Crystal record: YRh2GaGe (P4/nmm)

YRh2GaGe was built from YRh2GaSi (P4/nmm) by replacing Si by Ge.

The geometry is from PBEsol (our DFT code, 420 eV cutoff) under symmetry constraints. Values from the machine-learned potential MACE-MPA-0 follow a separate relaxation.

Computing times, on virtual CPUs of a shared AMD EPYC server
Method | k-points | One run
PBEsol (our DFT code) | 8×8×3 | 33 s on 1 CPU
MVS (VASP) | 8×8×3 | not given
r2SCAN (our DFT code) | 8×8×3 | 34 s on 1 CPU
MACE-MPA-0 | n/a | under 1 s on 1 CPU
PBEsol+DMFT (w2dynamics) | 8×8×4 | not given
One run is the wall time to compute the 10-atom cell from scratch, at fixed geometry with those k-points, plus any analysis of its bands, orbitals and charges, which differs between methods. DMFT's k-points and times are for primitive cells, which can have fewer atoms, and one run covers its bands and all the iterations of its loop.

The density of states is a broadened average over interpolated bands, and can be 20% or more from the value at the Fermi level itself.

Formation energy (eV/atom): PBEsol gives −0.887, MACE-MPA-0 gives −0.878
Volume per atom (Å³): PBEsol gives 17.22, MACE-MPA-0 gives 17.93
Bulk modulus (GPa): PBEsol gives 151, MACE-MPA-0 gives 118
Density of states at E_F (states/eV per atom): PBEsol gives 0.61
Shear modulus (GPa): PBEsol gives 39, MACE-MPA-0 gives 29
Debye temperature from elasticity (K): PBEsol gives 281, MACE-MPA-0 gives 244
Highest phonon at Γ (cm⁻¹): PBEsol gives 285, MACE-MPA-0 gives 243

It has no band gap in PBEsol, and the states at the Fermi level are mainly Rh d and Y d. Dynamical mean-field theory (PBEsol+DMFT in w2dynamics; U = 4.5 eV and J = 0.67 eV on Rh d) describes the paramagnet at 600 K. Such results depend on U and J. The paramagnet is a Fermi liquid. It has a mass enhancement of 1.0 and no large unscreened d moment.

At 0 K, PBEsol finds no imaginary vibration at the zone centre.

The crystal is tetragonal (P4/nmm). Its primitive cell in extended XYZ format, in Å:
10
Lattice="4.0814 0 0 0 4.0814 0 0 0 10.3394" pbc="T T T"
Ge 2.041 0 8.996
Ge 0 2.041 1.343
Ga 0 0 5.17
Ga 2.041 2.041 5.17
Y 2.041 0 2.561
Y 0 2.041 7.779
Rh 0 0 0
Rh 2.041 2.041 0
Rh 2.041 0 6.595
Rh 0 2.041 3.744